Relaxed structures: In2Al5P5Sb2

A uniaxial stress strained In2Al5P5Sb2 along [11-20]. Positive strain is tensile. Indices refer to the conventional cell of the ordered crystal (R3m). The atoms and the rest of the lattice relaxed, so that the only stress is the imposed one.

In2Al5P5Sb2 (R3m), relaxed in HSE06 (VASP):
{"group": "R3m", "cell": {"a": 4.092, "c": 70.422}, "sites": [["Al", "3a", 0, 0, 0.0034], ["Al", "3a", 0, 0, 0.1447], ["Al", "3a", 0, 0, 0.2844], ["Al", "3a", 0, 0, 0.5653], ["Al", "3a", 0, 0, 0.855], ["In", "3a", 0, 0, 0.4318], ["In", "3a", 0, 0, 0.7162], ["P", "3a", 0, 0, 0.0368], ["P", "3a", 0, 0, 0.1784], ["P", "3a", 0, 0, 0.4682], ["P", "3a", 0, 0, 0.7523], ["P", "3a", 0, 0, 0.8887], ["Sb", "3a", 0, 0, 0.322], ["Sb", "3a", 0, 0, 0.603]]}

In2Al5P5Sb2 (R3m), -3% uniaxial strain along [11-20], relaxed in HSE06 (VASP):
{"group": "Cm", "cell": {"a": 7.154, "b": 3.969, "c": 23.691, "beta": 95.11}, "sites": [["Al", "2a", 0.0049, 0, 0.0104], ["Al", "2a", 0.0666, 0.5, 0.6959], ["Al", "2a", 0.1453, 0, 0.4344], ["Al", "2a", 0.2872, 0, 0.8534], ["Al", "2a", 0.3561, 0.5, 0.5653], ["In", "2a", 0.2178, 0.5, 0.149], ["In", "2a", 0.4339, 0, 0.2958], ["P", "2a", 0.0343, 0, 0.1101], ["P", "2a", 0.1774, 0, 0.5349], ["P", "2a", 0.2504, 0.5, 0.2567], ["P", "2a", 0.3879, 0.5, 0.6658], ["P", "2a", 0.4667, 0, 0.4043], ["Sb", "2a", 0.102, 0.5, 0.8084], ["Sb", "2a", 0.3196, 0, 0.9654]]}

In2Al5P5Sb2 (R3m), -3% uniaxial strain along [11-20], relaxed in PBEsol (VASP):
{"group": "Cm", "cell": {"a": 7.15, "b": 3.964, "c": 23.666, "beta": 95.08}, "sites": [["Al", "2a", 0.0052, 0, 0.0115], ["Al", "2a", 0.0667, 0.5, 0.6945], ["Al", "2a", 0.1452, 0, 0.4341], ["Al", "2a", 0.2886, 0, 0.8533], ["Al", "2a", 0.3561, 0.5, 0.5644], ["In", "2a", 0.2178, 0.5, 0.15], ["In", "2a", 0.4338, 0, 0.2964], ["P", "2a", 0.0341, 0, 0.111], ["P", "2a", 0.177, 0, 0.5348], ["P", "2a", 0.2502, 0.5, 0.2573], ["P", "2a", 0.3877, 0.5, 0.6652], ["P", "2a", 0.4663, 0, 0.4046], ["Sb", "2a", 0.1025, 0.5, 0.8074], ["Sb", "2a", 0.3187, 0, 0.9654]]}

In2Al5P5Sb2 (R3m), -3% uniaxial strain along [11-20], relaxed in r2SCAN (VASP):
{"group": "Cm", "cell": {"a": 7.161, "b": 3.973, "c": 23.72, "beta": 95.09}, "sites": [["Al", "2a", 0.0049, 0, 0.0106], ["Al", "2a", 0.0665, 0.5, 0.6957], ["Al", "2a", 0.1452, 0, 0.4343], ["Al", "2a", 0.2873, 0, 0.8534], ["Al", "2a", 0.356, 0.5, 0.5652], ["In", "2a", 0.2179, 0.5, 0.1491], ["In", "2a", 0.434, 0, 0.296], ["P", "2a", 0.0343, 0, 0.1101], ["P", "2a", 0.1773, 0, 0.5348], ["P", "2a", 0.2505, 0.5, 0.2568], ["P", "2a", 0.3878, 0.5, 0.6657], ["P", "2a", 0.4667, 0, 0.4045], ["Sb", "2a", 0.1019, 0.5, 0.8082], ["Sb", "2a", 0.3196, 0, 0.9654]]}

In2Al5P5Sb2 (R3m), -1.5% uniaxial strain along [11-20], relaxed in HSE06 (VASP):
{"group": "Cm", "cell": {"a": 7.121, "b": 4.03, "c": 23.642, "beta": 95.42}, "sites": [["Al", "2a", 0.0042, 0, 0.0103], ["Al", "2a", 0.0659, 0.5, 0.6959], ["Al", "2a", 0.1449, 0, 0.4342], ["Al", "2a", 0.2859, 0, 0.8533], ["Al", "2a", 0.3556, 0.5, 0.5651], ["In", "2a", 0.217, 0.5, 0.1488], ["In", "2a", 0.4328, 0, 0.2956], ["P", "2a", 0.0355, 0, 0.1103], ["P", "2a", 0.1779, 0, 0.535], ["P", "2a", 0.2513, 0.5, 0.2569], ["P", "2a", 0.3883, 0.5, 0.666], ["P", "2a", 0.4674, 0, 0.4044], ["Sb", "2a", 0.1025, 0.5, 0.8087], ["Sb", "2a", 0.3208, 0, 0.9657]]}

In2Al5P5Sb2 (R3m), -1.5% uniaxial strain along [11-20], relaxed in PBEsol (VASP):
{"group": "Cm", "cell": {"a": 7.114, "b": 4.025, "c": 23.618, "beta": 95.4}, "sites": [["Al", "2a", 0.0044, 0, 0.011], ["Al", "2a", 0.0659, 0.5, 0.6952], ["Al", "2a", 0.1448, 0, 0.4338], ["Al", "2a", 0.2861, 0, 0.8533], ["Al", "2a", 0.3555, 0.5, 0.5646], ["In", "2a", 0.2171, 0.5, 0.1494], ["In", "2a", 0.4327, 0, 0.2958], ["P", "2a", 0.0357, 0, 0.111], ["P", "2a", 0.1777, 0, 0.5348], ["P", "2a", 0.2513, 0.5, 0.2572], ["P", "2a", 0.3883, 0.5, 0.6656], ["P", "2a", 0.4672, 0, 0.4044], ["Sb", "2a", 0.1024, 0.5, 0.8081], ["Sb", "2a", 0.3208, 0, 0.9657]]}

In2Al5P5Sb2 (R3m), -1.5% uniaxial strain along [11-20], relaxed in r2SCAN (VASP):
{"group": "Cm", "cell": {"a": 7.128, "b": 4.034, "c": 23.672, "beta": 95.41}, "sites": [["Al", "2a", 0.0042, 0, 0.0105], ["Al", "2a", 0.0659, 0.5, 0.6956], ["Al", "2a", 0.145, 0, 0.4342], ["Al", "2a", 0.2858, 0, 0.8533], ["Al", "2a", 0.3556, 0.5, 0.5651], ["In", "2a", 0.217, 0.5, 0.1489], ["In", "2a", 0.4328, 0, 0.2957], ["P", "2a", 0.0355, 0, 0.1102], ["P", "2a", 0.1779, 0, 0.535], ["P", "2a", 0.2514, 0.5, 0.2569], ["P", "2a", 0.3883, 0.5, 0.6658], ["P", "2a", 0.4675, 0, 0.4046], ["Sb", "2a", 0.1024, 0.5, 0.8085], ["Sb", "2a", 0.3207, 0, 0.9657]]}

In2Al5P5Sb2 (R3m), +1.5% uniaxial strain along [11-20], relaxed in HSE06 (VASP):
{"group": "Cm", "cell": {"a": 7.053, "b": 4.153, "c": 23.543, "beta": 96.09}, "sites": [["Al", "2a", 0.0026, 0, 0.01], ["Al", "2a", 0.0647, 0.5, 0.6957], ["Al", "2a", 0.1444, 0, 0.4339], ["Al", "2a", 0.283, 0, 0.853], ["Al", "2a", 0.3545, 0.5, 0.5649], ["In", "2a", 0.2153, 0.5, 0.1483], ["In", "2a", 0.4307, 0, 0.295], ["P", "2a", 0.038, 0, 0.1106], ["P", "2a", 0.1788, 0, 0.5353], ["P", "2a", 0.2532, 0.5, 0.2571], ["P", "2a", 0.3891, 0.5, 0.6663], ["P", "2a", 0.4688, 0, 0.4045], ["Sb", "2a", 0.1035, 0.5, 0.8093], ["Sb", "2a", 0.3231, 0, 0.9662]]}

In2Al5P5Sb2 (R3m), +1.5% uniaxial strain along [11-20], relaxed in PBEsol (VASP):
{"group": "Cm", "cell": {"a": 7.042, "b": 4.148, "c": 23.516, "beta": 96.11}, "sites": [["Al", "2a", 0.1457, 0, 0.4356], ["Al", "2a", 0.2172, 0.5, 0.1469], ["Al", "2a", 0.3556, 0.5, 0.5665], ["Al", "2a", 0.4357, 0, 0.3049], ["Al", "2a", 0.4974, 0.5, 0.9894], ["In", "2a", 0.069, 0.5, 0.7048], ["In", "2a", 0.2845, 0, 0.8511], ["P", "2a", 0.0309, 0.5, 0.5954], ["P", "2a", 0.111, 0, 0.334], ["P", "2a", 0.2464, 0, 0.7426], ["P", "2a", 0.3211, 0.5, 0.4649], ["P", "2a", 0.4617, 0.5, 0.8887], ["Sb", "2a", 0.1771, 0.5, 0.0337], ["Sb", "2a", 0.3968, 0, 0.1913]]}

In2Al5P5Sb2 (R3m), +1.5% uniaxial strain along [11-20], relaxed in r2SCAN (VASP):
{"group": "Cm", "cell": {"a": 7.06, "b": 4.157, "c": 23.577, "beta": 96.1}, "sites": [["Al", "2a", 0.0026, 0, 0.0102], ["Al", "2a", 0.0647, 0.5, 0.6956], ["Al", "2a", 0.1445, 0, 0.4339], ["Al", "2a", 0.283, 0, 0.853], ["Al", "2a", 0.3546, 0.5, 0.5649], ["In", "2a", 0.2154, 0.5, 0.1484], ["In", "2a", 0.4307, 0, 0.2951], ["P", "2a", 0.0379, 0, 0.1106], ["P", "2a", 0.1788, 0, 0.5352], ["P", "2a", 0.2532, 0.5, 0.2571], ["P", "2a", 0.3891, 0.5, 0.6661], ["P", "2a", 0.4689, 0, 0.4047], ["Sb", "2a", 0.1035, 0.5, 0.8091], ["Sb", "2a", 0.323, 0, 0.9662]]}

In2Al5P5Sb2 (R3m), +3% uniaxial strain along [11-20], relaxed in HSE06 (VASP):
{"group": "Cm", "cell": {"a": 7.019, "b": 4.215, "c": 23.495, "beta": 96.44}, "sites": [["Al", "2a", 0.1459, 0, 0.4352], ["Al", "2a", 0.2184, 0.5, 0.1471], ["Al", "2a", 0.3558, 0.5, 0.5663], ["Al", "2a", 0.4357, 0, 0.3043], ["Al", "2a", 0.4982, 0.5, 0.9902], ["In", "2a", 0.0703, 0.5, 0.7053], ["In", "2a", 0.2854, 0, 0.852], ["P", "2a", 0.0306, 0.5, 0.5954], ["P", "2a", 0.1105, 0, 0.3335], ["P", "2a", 0.2459, 0, 0.7428], ["P", "2a", 0.3208, 0.5, 0.4646], ["P", "2a", 0.4608, 0.5, 0.8893], ["Sb", "2a", 0.1757, 0.5, 0.0336], ["Sb", "2a", 0.396, 0, 0.1904]]}

In2Al5P5Sb2 (R3m), +3% uniaxial strain along [11-20], relaxed in PBEsol (VASP):
{"group": "Cm", "cell": {"a": 7.0, "b": 4.209, "c": 23.468, "beta": 96.51}, "sites": [["Al", "2a", 0.1463, 0, 0.4358], ["Al", "2a", 0.2189, 0.5, 0.1472], ["Al", "2a", 0.3559, 0.5, 0.5666], ["Al", "2a", 0.4366, 0, 0.3052], ["Al", "2a", 0.4983, 0.5, 0.9894], ["In", "2a", 0.07, 0.5, 0.705], ["In", "2a", 0.2852, 0, 0.8512], ["P", "2a", 0.03, 0.5, 0.5953], ["P", "2a", 0.1106, 0, 0.3339], ["P", "2a", 0.2454, 0, 0.7424], ["P", "2a", 0.3204, 0.5, 0.4648], ["P", "2a", 0.4604, 0.5, 0.8885], ["Sb", "2a", 0.1757, 0.5, 0.0336], ["Sb", "2a", 0.3964, 0, 0.1912]]}

In2Al5P5Sb2 (R3m), +3% uniaxial strain along [11-20], relaxed in r2SCAN (VASP):
{"group": "Cm", "cell": {"a": 7.025, "b": 4.219, "c": 23.53, "beta": 96.47}, "sites": [["Al", "2a", 0.0019, 0, 0.01], ["Al", "2a", 0.0642, 0.5, 0.6955], ["Al", "2a", 0.1442, 0, 0.4337], ["Al", "2a", 0.2817, 0, 0.8529], ["Al", "2a", 0.3541, 0.5, 0.5648], ["In", "2a", 0.2146, 0.5, 0.1482], ["In", "2a", 0.4296, 0, 0.2948], ["P", "2a", 0.0391, 0, 0.1107], ["P", "2a", 0.1792, 0, 0.5353], ["P", "2a", 0.254, 0.5, 0.2573], ["P", "2a", 0.3894, 0.5, 0.6663], ["P", "2a", 0.4694, 0, 0.4047], ["Sb", "2a", 0.1041, 0.5, 0.8094], ["Sb", "2a", 0.3243, 0, 0.9664]]}

In2Al5P5Sb2 (R3m), +3% uniaxial strain along [11-20], other dimensions held, relaxed in HSE06 (VASP):
{"group": "Cm", "cell": {"a": 7.087, "b": 4.215, "c": 23.592, "beta": 95.75}, "sites": [["Al", "2a", 0.1457, 0, 0.435], ["Al", "2a", 0.2185, 0.5, 0.147], ["Al", "2a", 0.3552, 0.5, 0.5662], ["Al", "2a", 0.4363, 0, 0.3041], ["Al", "2a", 0.4976, 0.5, 0.9902], ["In", "2a", 0.0701, 0.5, 0.7054], ["In", "2a", 0.2856, 0, 0.8521], ["P", "2a", 0.0303, 0.5, 0.5956], ["P", "2a", 0.1113, 0, 0.3335], ["P", "2a", 0.2459, 0, 0.7429], ["P", "2a", 0.3209, 0.5, 0.4647], ["P", "2a", 0.4613, 0.5, 0.8894], ["Sb", "2a", 0.1752, 0.5, 0.0335], ["Sb", "2a", 0.396, 0, 0.1902]]}

In2Al5P5Sb2 (R3m), +3% uniaxial strain along [11-20], other dimensions held, relaxed in PBEsol (VASP):
{"group": "Cm", "cell": {"a": 7.079, "b": 4.209, "c": 23.567, "beta": 95.75}, "sites": [["Al", "2a", 0.1463, 0, 0.4356], ["Al", "2a", 0.2189, 0.5, 0.147], ["Al", "2a", 0.3552, 0.5, 0.5666], ["Al", "2a", 0.4373, 0, 0.3048], ["Al", "2a", 0.4974, 0.5, 0.9895], ["In", "2a", 0.0696, 0.5, 0.7052], ["In", "2a", 0.2851, 0, 0.8514], ["P", "2a", 0.0298, 0.5, 0.5956], ["P", "2a", 0.1119, 0, 0.3339], ["P", "2a", 0.2454, 0, 0.7426], ["P", "2a", 0.3209, 0.5, 0.4649], ["P", "2a", 0.4607, 0.5, 0.8886], ["Sb", "2a", 0.175, 0.5, 0.0334], ["Sb", "2a", 0.3965, 0, 0.1908]]}

In2Al5P5Sb2 (R3m), +3% uniaxial strain along [11-20], other dimensions held, relaxed in r2SCAN (VASP):
{"group": "Cm", "cell": {"a": 7.094, "b": 4.219, "c": 23.626, "beta": 95.74}, "sites": [["Al", "2a", 0.1457, 0, 0.4351], ["Al", "2a", 0.2184, 0.5, 0.147], ["Al", "2a", 0.355, 0.5, 0.5662], ["Al", "2a", 0.4364, 0, 0.3043], ["Al", "2a", 0.4976, 0.5, 0.99], ["In", "2a", 0.0701, 0.5, 0.7053], ["In", "2a", 0.2856, 0, 0.8519], ["P", "2a", 0.0302, 0.5, 0.5955], ["P", "2a", 0.1115, 0, 0.3337], ["P", "2a", 0.2459, 0, 0.7429], ["P", "2a", 0.321, 0.5, 0.4648], ["P", "2a", 0.4614, 0.5, 0.8894], ["Sb", "2a", 0.1752, 0.5, 0.0334], ["Sb", "2a", 0.396, 0, 0.1904]]}
